CsFe12Zn (Fm-3c)

The starting structure is that of KZn13 (Fm-3c), with the Zn on one of its sites replaced by Fe, and K replaced by Cs.

VASP relaxed the atoms and the lattice in PBE, with PBE PAW potentials (Fe_pv, Zn, Cs_sv), a 520 eV cutoff, Gaussian smearing of 0.1 eV and 4×4×4 k-points along the computed cell's own vectors. The spins are collinear and spin–orbit coupling is left out, so no moment has an orbital part. An atom's moment is the part within a sphere round it, so the atoms' moments needn't add up to the cell's. In a test, such moments on V to Ni lay typically 0.2 to 0.4 μB from measured ordered moments.

Computing times, on virtual CPUs of a shared Intel Xeon server
Method | k-points | Work | Runs | Total CPU time
PBE (VASP) | 4×4×4 | 1 cell of 28 atoms, relaxed | 3 | 1.9 h
A total includes any relaxation, mostly from another method's geometry, and further runs for band edges, spin states, other properties or references, whose cells and meshes can differ.

The PBE formation energy is against the pure elements, each relaxed by the same method, and has no fitted corrections. In a test on known compounds, such values lay typically 0.05 eV per atom from measured enthalpies, and over 0.18 in one case of ten.

The crystal is cubic (Fm-3c). Its 28-atom cell in JSON:
{"lattice_angstrom": [[0.0, 5.8838, 5.8838], [5.8838, 0.0, 5.8838], [5.8838, 5.8838, 0.0]], "species": ["Fe", "Fe", "Fe", "Fe", "Fe", "Fe", "Fe", "Fe", "Fe", "Fe", "Fe", "Fe", "Fe", "Fe", "Fe", "Fe", "Fe", "Fe", "Fe", "Fe", "Fe", "Fe", "Fe", "Fe", "Zn", "Zn", "Cs", "Cs"], "fractional": [[0.7964, 0.4345, 0.5655], [0.2964, 0.7036, 0.0655], [0.0655, 0.9345, 0.2964], [0.2964, 0.9345, 0.7036], [0.9345, 0.2964, 0.0655], [0.9345, 0.7036, 0.2964], [0.0655, 0.2964, 0.7036], [0.5655, 0.4345, 0.2036], [0.2036, 0.4345, 0.7964], [0.4345, 0.2036, 0.5655], [0.2036, 0.7964, 0.5655], [0.4345, 0.5655, 0.7964], [0.5655, 0.7964, 0.4345], [0.7964, 0.2036, 0.4345], [0.7964, 0.5655, 0.2036], [0.0655, 0.7036, 0.9345], [0.7036, 0.2964, 0.9345], [0.7036, 0.9345, 0.0655], [0.2964, 0.0655, 0.9345], [0.9345, 0.0655, 0.7036], [0.7036, 0.0655, 0.2964], [0.5655, 0.2036, 0.7964], [0.4345, 0.7964, 0.2036], [0.2036, 0.5655, 0.4345], [0.0, 0.0, 0.0], [0.5, 0.5, 0.5], [0.75, 0.75, 0.75], [0.25, 0.25, 0.25]]}

Spin moments in μB, in the same order of atoms:
PBE: 2.58 2.58 2.58 2.58 2.58 2.58 2.58 2.58 2.58 2.58 2.58 2.58 2.58 2.58 2.58 2.58 2.58 2.58 2.58 2.58 2.58 2.58 2.58 2.58 −0.11 −0.11 −0.02 −0.02

Property | Method and value
Net spin moment of the 28-atom cell | PBE gives 60.63 μB
Formation energy | PBE gives 0.470 eV/atom
Volume | PBE gives 14.55 Å³ per atom

In PBE the state given has parallel spins, and no gap or one of under 0.1 eV. Its spins started with sizes of 3 μB on Fe. The crystal was relaxed from a start with parallel spins. No other order was tried, so the true one is left open. The relaxation kept the symmetry of the atoms and their starting spins. Any distortions of under 0.02 Å were then averaged out.

As the formation energy is positive, the crystal is unstable against its elements in this method.